Sn2GeSi (P-3m1)

The starting structure is that of Si (P6_3/mmc), with 1/2 of the Si replaced by Sn and 1/4 of the Si replaced by Ge in one ordered arrangement.

Our DFT code relaxed the cell in r2SCAN, with our DFT code's soft PAW datasets, plane waves to 500 eV, Gaussian smearing of 0.1 eV. A copy was also relaxed with PBEsol (our DFT code) and the machine-learned potential MACE-MPA-0.

Computing times, on virtual CPUs of a shared AMD EPYC server
Method | k-points | One run
r2SCAN (our DFT code) | 11×11×3 | 69 s on 1 CPU
r2SCAN (VASP) | 11×11×3 | not given
PBEsol (our DFT code) | 11×11×3 | 42 s on 1 CPU
r2SCAN+SOC (our DFT code) | 11×11×3 | 66 s on 2 CPUs
HSE06 (our DFT code) | 10×10×3 | 48 s on 8 CPUs
HSE12s (our DFT code) | 6×6×2 | 51 s on 2 CPUs
MACE-MPA-0 | n/a | under 1 s on 1 CPU
One run is the wall time to compute the 8-atom cell from scratch, at fixed geometry with those k-points, plus any analysis of its bands, orbitals and charges, which differs between methods.

The hardness isn't simulated, but is estimated as 0.151 times the shear modulus, by Teter's empirical rule. In tests on known covalent crystals, that was typically within 20% of the measured hardness, and at times 50% off. It leaves out the hardening of real samples by alloying, dopants and other defects.

Property | Method and value
Formation energy (eV/atom) | r2SCAN gives 0.209, PBEsol gives 0.183, MACE-MPA-0 gives 0.128
Volume per atom (Å³) | r2SCAN gives 27.98, PBEsol gives 27.60, MACE-MPA-0 gives 28.37
Bulk modulus (GPa) | PBEsol gives 52, MACE-MPA-0 gives 50
Vickers hardness estimate (GPa) | PBEsol gives 3.3, MACE-MPA-0 gives 3.0

It has no band gap in r2SCAN. It has none in HSE06 either.

At 0 K, PBEsol finds no imaginary vibration at the zone centre. In r2SCAN it is unstable against its elements.

data_Sn2GeSi
_symmetry_space_group_name_H-M 'P-3m1'
_symmetry_Int_Tables_number 164
_cell_length_a 4.251
_cell_length_b 4.251
_cell_length_c 14.306
_cell_angle_alpha 90
_cell_angle_beta 90
_cell_angle_gamma 120
loop_
_atom_site_label
_atom_site_fract_x
_atom_site_fract_y
_atom_site_fract_z
Si1 0.6667 0.3333 0.276
Ge1 0.3333 0.6667 0.2278
Sn1 0.3333 0.6667 0.0421
Sn2 0.6667 0.3333 0.4578